Relaxed structures: Ti2RhCo5

One point defect at a time was put into Ti2RhCo5: Co-on-Ti antisite; Rh vacancy. The perfect cell has 32 atoms. Its lattice was held, and the atoms relaxed.

Ti2RhCo5 (I4/mmm), relaxed in r2SCAN:
{"group": "I4/mmm", "cell": {"a": 5.08, "c": 7.212}, "sites": [["Co", "2b", 0, 0, 0.5], ["Co", "8f", 0.25, 0.25, 0.25], ["Rh", "2a", 0, 0, 0], ["Ti", "4c", 0, 0.5, 0]]}

A neutral Co-on-Ti antisite in Ti2RhCo5 (I4/mmm), 32-atom cell, spin-polarized, relaxed in r2SCAN:
{"group": "Fmmm", "cell": {"a": 10.159, "b": 10.159, "c": 14.424}, "sites": [["Co", "4a", 0, 0, 0], ["Co", "8c", 0, 0.25, 0.25], ["Co", "8g", 0.2441, 0, 0], ["Co", "32p", 0.1219, 0.1217, 0.1233], ["Co", "32p", 0.1267, 0.1259, 0.3764], ["Rh", "8d", 0.25, 0, 0.25], ["Rh", "8h", 0, 0.2471, 0], ["Ti", "4b", 0, 0, 0.5], ["Ti", "8e", 0.25, 0.25, 0], ["Ti", "8f", 0.25, 0.25, 0.25], ["Ti", "8i", 0, 0, 0.2554]]}

A neutral Co-on-Ti antisite in Ti2RhCo5 (I4/mmm), 32-atom cell, spin-polarized, relaxed in PBEsol:
{"group": "Fmmm", "cell": {"a": 10.126, "b": 10.126, "c": 14.338}, "sites": [["Co", "4a", 0, 0, 0], ["Co", "8c", 0, 0.25, 0.25], ["Co", "8g", 0.2432, 0, 0], ["Co", "32p", 0.1214, 0.1211, 0.1232], ["Co", "32p", 0.1261, 0.1258, 0.3762], ["Rh", "8d", 0.25, 0, 0.25], ["Rh", "8h", 0, 0.2462, 0], ["Ti", "4b", 0, 0, 0.5], ["Ti", "8e", 0.25, 0.25, 0], ["Ti", "8f", 0.25, 0.25, 0.25], ["Ti", "8i", 0, 0, 0.2547]]}

A neutral Rh vacancy in Ti2RhCo5 (I4/mmm), 32-atom cell, spin-polarized, relaxed in r2SCAN:
{"group": "I4/mmm", "cell": {"a": 7.184, "c": 14.424}, "sites": [["Co", "4c", 0, 0.5, 0], ["Co", "4e", 0, 0, 0.2573], ["Co", "16n", 0, 0.2394, 0.1245], ["Co", "16n", 0, 0.2557, 0.3777], ["Rh", "2b", 0, 0, 0.5], ["Rh", "4d", 0, 0.5, 0.25], ["Ti", "8f", 0.25, 0.25, 0.25], ["Ti", "8h", 0.2403, 0.2403, 0]]}

A neutral Rh vacancy in Ti2RhCo5 (I4/mmm), 32-atom cell, spin-polarized, relaxed in PBEsol:
{"group": "I4/mmm", "cell": {"a": 7.16, "c": 14.338}, "sites": [["Co", "4c", 0, 0.5, 0], ["Co", "4e", 0, 0, 0.2528], ["Co", "16n", 0, 0.2414, 0.1247], ["Co", "16n", 0, 0.2525, 0.3773], ["Rh", "2b", 0, 0, 0.5], ["Rh", "4d", 0, 0.5, 0.25], ["Ti", "8f", 0.25, 0.25, 0.25], ["Ti", "8h", 0.2398, 0.2398, 0]]}
